Relaxed structures: LaGe3

One point defect at a time was put into LaGe3: Ge vacancy (12-fold site); La vacancy (site 2 of 2); He interstitial. The perfect cell has 48 atoms. Its lattice was held, and the atoms relaxed.

LaGe3 (R-3m), relaxed in PBEsol:
{"group": "R-3m", "cell": {"a": 6.337, "c": 21.769}, "sites": [["Ge", "9e", 0, 0.5, 0], ["Ge", "18h", 0.0542, 0.5271, 0.224], ["La", "3a", 0, 0, 0], ["La", "6c", 0, 0, 0.2163]]}

A neutral Ge vacancy (12-fold site) in LaGe3 (R-3m), 48-atom cell, relaxed in PBEsol:
{"group": "C2/m", "cell": {"a": 16.253, "b": 12.675, "c": 10.306, "beta": 108.0}, "sites": [["Ge", "2c", 0, 0, 0.5], ["Ge", "4e", 0.25, 0.25, 0], ["Ge", "4i", 0.2348, 0.5, 0.3059], ["Ge", "4i", 0.2377, 0, 0.3008], ["Ge", "8j", 0.0114, 0.2503, 0.1972], ["Ge", "8j", 0.0919, 0.1461, 0.0121], ["Ge", "8j", 0.0919, 0.3561, 0.0114], ["Ge", "8j", 0.1252, 0.128, 0.7505], ["Ge", "8j", 0.1262, 0.3733, 0.752], ["Ge", "8j", 0.1553, 0.3978, 0.4925], ["Ge", "8j", 0.1602, 0.1045, 0.4874], ["La", "4h", 0, 0.2475, 0.5], ["La", "4i", 0.0319, 0.5, 0.2168], ["La", "4i", 0.0337, 0, 0.2166], ["La", "4i", 0.2488, 0, 0.997], ["La", "8j", 0.2146, 0.2512, 0.2826]]}

A neutral Ge vacancy (12-fold site) in LaGe3 (R-3m), 48-atom cell, relaxed in r2SCAN:
{"group": "C2/m", "cell": {"a": 16.453, "b": 12.865, "c": 10.443, "beta": 107.82}, "sites": [["Ge", "2c", 0, 0, 0.5], ["Ge", "4e", 0.25, 0.25, 0], ["Ge", "4i", 0.2292, 0.5, 0.3128], ["Ge", "4i", 0.2355, 0, 0.3088], ["Ge", "8j", 0.0085, 0.2501, 0.1967], ["Ge", "8j", 0.0906, 0.1484, 0.0132], ["Ge", "8j", 0.0912, 0.3536, 0.0113], ["Ge", "8j", 0.1266, 0.1399, 0.7599], ["Ge", "8j", 0.1267, 0.3617, 0.7587], ["Ge", "8j", 0.1537, 0.4008, 0.4961], ["Ge", "8j", 0.1618, 0.1014, 0.4912], ["La", "4h", 0, 0.2447, 0.5], ["La", "4i", 0.028, 0.5, 0.2169], ["La", "4i", 0.0304, 0, 0.2181], ["La", "4i", 0.2486, 0, 0.9975], ["La", "8j", 0.2116, 0.2519, 0.2821]]}

A neutral La vacancy (site 2 of 2) in LaGe3 (R-3m), 48-atom cell, relaxed in PBEsol:
{"group": "R3m", "cell": {"a": 12.675, "c": 21.769}, "sites": [["Ge", "9b", 0.0692, 0.1383, 0.4422], ["Ge", "9b", 0.0854, 0.1708, 0.6678], ["Ge", "9b", 0.1002, 0.2004, 0.8924], ["Ge", "9b", 0.1392, 0.0696, 0.5555], ["Ge", "9b", 0.1473, 0.0736, 0.3249], ["Ge", "9b", 0.1806, 0.0903, 0.1179], ["Ge", "18c", 0.0309, 0.2664, 0.7768], ["Ge", "18c", 0.0909, 0.4116, 0.6677], ["Ge", "18c", 0.1036, 0.4137, 0.8911], ["La", "3a", 0, 0, 0.0021], ["La", "3a", 0, 0, 0.7837], ["La", "9b", 0.0004, 0.5002, 0.2143], ["La", "9b", 0.1671, 0.3341, 0.1123], ["La", "9b", 0.1676, 0.3351, 0.3342]]}

A neutral La vacancy (site 2 of 2) in LaGe3 (R-3m), 48-atom cell, relaxed in r2SCAN:
{"group": "R3m", "cell": {"a": 12.865, "c": 22.021}, "sites": [["Ge", "9b", 0.0678, 0.1356, 0.4433], ["Ge", "9b", 0.0931, 0.1862, 0.6702], ["Ge", "9b", 0.1011, 0.2021, 0.8921], ["Ge", "9b", 0.1357, 0.0678, 0.5531], ["Ge", "9b", 0.1436, 0.0718, 0.3223], ["Ge", "9b", 0.1852, 0.0926, 0.1206], ["Ge", "18c", 0.0331, 0.2676, 0.7766], ["Ge", "18c", 0.0948, 0.4078, 0.6691], ["Ge", "18c", 0.1044, 0.4098, 0.8918], ["La", "3a", 0, 0, 0.0057], ["La", "3a", 0, 0, 0.7799], ["La", "9b", 0.0013, 0.5007, 0.7776], ["La", "9b", 0.167, 0.3339, 0.5452], ["La", "9b", 0.1671, 0.3343, 0.3335]]}

A neutral He interstitial in LaGe3 (R-3m), 48-atom cell, relaxed in PBEsol:
49
Lattice="0 7.3178 7.2564 -6.3374 3.6589 -7.2564 -6.3374 -3.6589 7.2564" pbc="T T T"
Ge -8.137 2.62 -4.906
Ge -4.498 2.654 -4.898
Ge -6.289 5.757 -4.9
La -6.324 3.667 -2.55
Ge -9.48 0.026 -0.032
La -6.309 0.024 -0.021
Ge -11.056 2.753 -0.032
Ge -7.891 2.76 -0.021
Ge -4.719 2.767 -0.011
La -9.47 5.499 -0.021
Ge -6.299 5.506 -0.011
Ge -6.299 2.151 2.349
Ge -1.257 4.329 2.283
Ge -7.623 4.445 2.349
Ge -3.224 7.727 2.265
Ge -8.153 -1.04 2.364
Ge -4.455 -1.036 2.366
Ge -11.31 4.434 2.361
Ge -4.972 4.447 2.366
Ge -9.461 7.636 2.367
La -3.14 1.823 2.532
La -9.453 1.86 2.512
La -6.329 7.344 2.531
La -6.299 0.044 4.686
La -9.45 5.499 4.686
Ge -4.985 2.903 4.847
Ge -6.315 5.207 4.848
La -3.214 5.459 4.771
Ge -8.181 -2.461 4.938
Ge -3.141 -0.285 4.865
Ge -9.489 -0.232 4.854
Ge -11.284 2.877 4.855
Ge -7.64 2.906 4.863
Ge -1.289 2.902 4.853
Ge -12.566 5.125 4.921
Ge -8.154 8.398 4.866
Ge -4.464 8.407 4.85
Ge -7.892 -0.898 7.234
Ge -6.289 1.881 7.21
Ge -11.067 4.59 7.23
Ge -7.851 4.588 7.208
Ge -4.72 4.59 7.236
La -9.458 1.856 7.269
Ge -1.582 4.59 7.261
Ge -3.153 7.309 7.262
La -6.221 3.723 9.706
He -7.906 2.774 10.849
Ge -4.467 4.738 12.106
La -6.322 3.667 14.453
